Trigonal Au2AlFeO4 from first principles

This crystal was derived from AgGaO2 (R-3m) by making a 1 + 1 superlattice of Ga and Al (0001) planes, then replacing Ag by Au, then replacing Ga by Fe.

Structure relaxed by r2SCAN in our DFT code. Also run on that structure: PBEsol+SOC (VASP). Relaxed separately: PBEsol (our DFT code) and the machine-learned potential PET-OMat-S.

Computing times, on virtual CPUs of a shared AMD EPYC server
Method | k-points | One run
r2SCAN (our DFT code) | 14×14×14 | 2.3 min on 2 CPUs
PBEsol (our DFT code) | 14×14×14 | 2.4 min on 1 CPU
PBEsol+SOC (VASP) | 14×14×14 | not given
HSE06 (our DFT code) | 13×13×13 | 80 s on 16 CPUs
HISS (our DFT code) | 13×13×13 | 82 s on 16 CPUs
PET-OMat-S | n/a | under 1 s on 1 CPU
One run is the wall time to compute the 8-atom cell from scratch, at fixed geometry with those k-points, plus any analysis of its bands, orbitals and charges, which differs between methods.

r2SCAN tends to overstate a metal's moments. r2SCAN often misses the gap of magnetic compounds like this one. The density of states is a broadened average over interpolated bands, and can be 20% or more from the value at the Fermi level itself. Bulk Au2AlFeO4 was computed with parallel spins. At its relaxed geometry under PBEsol, the lower of two antiparallel starts ends within 15 meV per magnetic atom, so the true order is left open. That test may not hold for r2SCAN, which finds much larger moments.

The crystal is trigonal, R-3m (No. 166, hexagonal axes), with a = 2.965 Å, c = 36.938 Å. Its sites are O 6c (0, 0, 0.1917), 6c (0, 0, 0.3045); Al 3b (0, 0, 1/2); Fe 3a (0, 0, 0); Au 6c (0, 0, 0.2487).

Property | Method and value
Formation energy (eV/atom) | r2SCAN gives −1.547
Spin moment per atom (μB) | r2SCAN gives 0.62, PBEsol gives 0.12, PBEsol+SOC gives 0.41
Volume per atom (Å³) | r2SCAN gives 11.71, PET-OMat-S gives 11.66
Bulk modulus (GPa) | r2SCAN gives 177, PET-OMat-S gives 142
Density of states at E_F (states/eV per atom) | r2SCAN gives 0.15, PBEsol gives 0.46, PBEsol+SOC gives 0.62
Shear modulus (GPa) | r2SCAN gives 62, PET-OMat-S gives 76
Debye temperature from elasticity (K) | r2SCAN gives 375, PET-OMat-S gives 412

It has no band gap in r2SCAN.

At 0 K, PBEsol finds no imaginary vibration at the zone centre.